Relaxed structures: VSSe

In VSSe, the spins of the V atoms were started parallel, alternating in sign from one plane of V to the next, or absent. Indices refer to the conventional cell of the ordered crystal (Cm). On the hexagonal axes of the simpler crystal in which S and Se aren't told apart, (010) is of the type {11-20}. The atoms, the lattice and the sizes of the moments relaxed in each state.

VSSe (Cm), spins ferromagnetic, relaxed in r2SCAN+D3(BJ) (VASP):
{"group": "Cm", "cell": {"a": 12.518, "b": 3.248, "c": 9.691, "beta": 120.67}, "sites": [["S", "2a", 0.1738, 0.5, 0.5815], ["S", "2a", 0.2161, 0, 0.1983], ["S", "2a", 0.3837, 0.5, 0.5251], ["Se", "2a", 0.0595, 0.5, 0.8581], ["Se", "2a", 0.332, 0, 0.9157], ["Se", "2a", 0.4971, 0.5, 0.256], ["V", "2a", 0.0593, 0.5, 0.1148], ["V", "2a", 0.2254, 0, 0.4468], ["V", "2a", 0.3878, 0.5, 0.77]]}

VSSe (Cm), spins ferromagnetic, relaxed in rev-vdW-DF2 (VASP):
{"group": "Cm", "cell": {"a": 12.263, "b": 3.241, "c": 9.592, "beta": 119.95}, "sites": [["S", "2a", 0.1712, 0.5, 0.5827], ["S", "2a", 0.2181, 0, 0.1977], ["S", "2a", 0.3858, 0.5, 0.5241], ["Se", "2a", 0.0625, 0.5, 0.8572], ["Se", "2a", 0.3293, 0, 0.9166], ["Se", "2a", 0.4938, 0.5, 0.2567], ["V", "2a", 0.0603, 0.5, 0.1148], ["V", "2a", 0.2258, 0, 0.4472], ["V", "2a", 0.3879, 0.5, 0.7691]]}

VSSe (Cm), spins alternating (010) planes, relaxed in r2SCAN+D3(BJ) (VASP):
{"group": "Cm", "cell": {"a": 12.344, "b": 3.229, "c": 9.626, "beta": 119.98}, "sites": [["S", "2a", 0.1724, 0.5, 0.582], ["S", "2a", 0.2166, 0, 0.1978], ["S", "2a", 0.3844, 0.5, 0.5237], ["Se", "2a", 0.0601, 0.5, 0.8571], ["Se", "2a", 0.3311, 0, 0.9159], ["Se", "2a", 0.4957, 0.5, 0.2562], ["V", "2a", 0.0604, 0.5, 0.1162], ["V", "2a", 0.2263, 0, 0.4484], ["V", "2a", 0.3876, 0.5, 0.7691]]}

VSSe (Cm), spins alternating (010) planes, relaxed in rev-vdW-DF2 (VASP):
{"group": "Cm", "cell": {"a": 12.16, "b": 3.231, "c": 9.591, "beta": 120.04}, "sites": [["S", "2a", 0.1681, 0.5, 0.5814], ["S", "2a", 0.22, 0, 0.2002], ["S", "2a", 0.3874, 0.5, 0.5231], ["Se", "2a", 0.0627, 0.5, 0.8599], ["Se", "2a", 0.3301, 0, 0.9148], ["Se", "2a", 0.4925, 0.5, 0.2559], ["V", "2a", 0.0624, 0.5, 0.1186], ["V", "2a", 0.227, 0, 0.4507], ["V", "2a", 0.3845, 0.5, 0.7616]]}

VSSe (Cm), no spin, relaxed in r2SCAN+D3(BJ) (VASP):
{"group": "Cm", "cell": {"a": 12.253, "b": 3.232, "c": 9.616, "beta": 120.32}, "sites": [["S", "2a", 0.1695, 0.5, 0.581], ["S", "2a", 0.2182, 0, 0.2009], ["S", "2a", 0.3858, 0.5, 0.5233], ["Se", "2a", 0.0602, 0.5, 0.8602], ["Se", "2a", 0.3323, 0, 0.9146], ["Se", "2a", 0.495, 0.5, 0.2553], ["V", "2a", 0.0624, 0.5, 0.1183], ["V", "2a", 0.2273, 0, 0.4517], ["V", "2a", 0.384, 0.5, 0.7611]]}

VSSe (Cm), no spin, relaxed in rev-vdW-DF2 (VASP):
{"group": "Cm", "cell": {"a": 12.17, "b": 3.23, "c": 9.593, "beta": 120.08}, "sites": [["S", "2a", 0.1681, 0.5, 0.5814], ["S", "2a", 0.22, 0, 0.2003], ["S", "2a", 0.3873, 0.5, 0.5231], ["Se", "2a", 0.0626, 0.5, 0.8599], ["Se", "2a", 0.3301, 0, 0.9148], ["Se", "2a", 0.4925, 0.5, 0.2558], ["V", "2a", 0.0625, 0.5, 0.1186], ["V", "2a", 0.227, 0, 0.4507], ["V", "2a", 0.3846, 0.5, 0.7617]]}
